Relaxed structures: MgCd4ZnTe6

In MgCd4ZnTe6, every Te atom was replaced by S or Se. Each began in the structure of MgCd4ZnTe6, and the atoms and the lattice relaxed within its symmetry.

MgCd4ZnTe6 (P3m1), relaxed in PBEsol (our DFT code):
{"group": "P3m1", "cell": {"a": 4.523, "c": 22.338}, "sites": [["Cd", "1a", 0, 0, 0.1621], ["Cd", "1a", 0, 0, 0.8395], ["Cd", "1c", "2/3", "1/3", 0.3322], ["Cd", "1c", "2/3", "1/3", 0.6694], ["Mg", "1a", 0, 0, 0.4996], ["Te", "1a", 0, 0, 0.2877], ["Te", "1a", 0, 0, 0.6245], ["Te", "1a", 0, 0, 0.9654], ["Te", "1c", "2/3", "1/3", 0.1177], ["Te", "1c", "2/3", "1/3", 0.4577], ["Te", "1c", "2/3", "1/3", 0.7949], ["Zn", "1c", "2/3", "1/3", 0.9993]]}

MgCd4ZnS6 (P3m1), relaxed in r2SCAN (our DFT code):
{"group": "P3m1", "cell": {"a": 4.071, "c": 20.022}, "sites": [["Cd", "1a", 0, 0, 0.1616], ["Cd", "1a", 0, 0, 0.8398], ["Cd", "1c", "2/3", "1/3", 0.3345], ["Cd", "1c", "2/3", "1/3", 0.6672], ["Mg", "1a", 0, 0, 0.4989], ["S", "1a", 0, 0, 0.2884], ["S", "1a", 0, 0, 0.6211], ["S", "1a", 0, 0, 0.967], ["S", "1c", "2/3", "1/3", 0.1164], ["S", "1c", "2/3", "1/3", 0.4614], ["S", "1c", "2/3", "1/3", 0.7939], ["Zn", "1c", "2/3", "1/3", 0.9998]]}

MgCd4ZnS6 (P3m1), relaxed in PBEsol (our DFT code):
{"group": "P3m1", "cell": {"a": 4.042, "c": 19.86}, "sites": [["Cd", "1a", 0, 0, 0.1615], ["Cd", "1a", 0, 0, 0.8399], ["Cd", "1c", "2/3", "1/3", 0.334], ["Cd", "1c", "2/3", "1/3", 0.6677], ["Mg", "1a", 0, 0, 0.4988], ["S", "1a", 0, 0, 0.2882], ["S", "1a", 0, 0, 0.622], ["S", "1a", 0, 0, 0.967], ["S", "1c", "2/3", "1/3", 0.1165], ["S", "1c", "2/3", "1/3", 0.4606], ["S", "1c", "2/3", "1/3", 0.7942], ["Zn", "1c", "2/3", "1/3", 0.9995]]}

MgCd4ZnSe6 (P3m1), relaxed in PBEsol (our DFT code):
{"group": "P3m1", "cell": {"a": 4.227, "c": 20.803}, "sites": [["Cd", "1a", 0, 0, 0.1619], ["Cd", "1a", 0, 0, 0.8397], ["Cd", "1c", "2/3", "1/3", 0.3336], ["Cd", "1c", "2/3", "1/3", 0.6681], ["Mg", "1a", 0, 0, 0.4989], ["Se", "1a", 0, 0, 0.2882], ["Se", "1a", 0, 0, 0.6226], ["Se", "1a", 0, 0, 0.9665], ["Se", "1c", "2/3", "1/3", 0.117], ["Se", "1c", "2/3", "1/3", 0.4599], ["Se", "1c", "2/3", "1/3", 0.7943], ["Zn", "1c", "2/3", "1/3", 0.9993]]}

MgCd4ZnSe6 (P3m1), relaxed in LDA (CP2K):
{"group": "P3m1", "cell": {"a": 4.196, "c": 20.692}, "sites": [["Cd", "1a", 0, 0, 0.1617], ["Cd", "1a", 0, 0, 0.8402], ["Cd", "1c", "2/3", "1/3", 0.3332], ["Cd", "1c", "2/3", "1/3", 0.6685], ["Mg", "1a", 0, 0, 0.4989], ["Se", "1a", 0, 0, 0.2878], ["Se", "1a", 0, 0, 0.623], ["Se", "1a", 0, 0, 0.9668], ["Se", "1c", "2/3", "1/3", 0.1167], ["Se", "1c", "2/3", "1/3", 0.4593], ["Se", "1c", "2/3", "1/3", 0.7946], ["Zn", "1c", "2/3", "1/3", 0.9992]]}
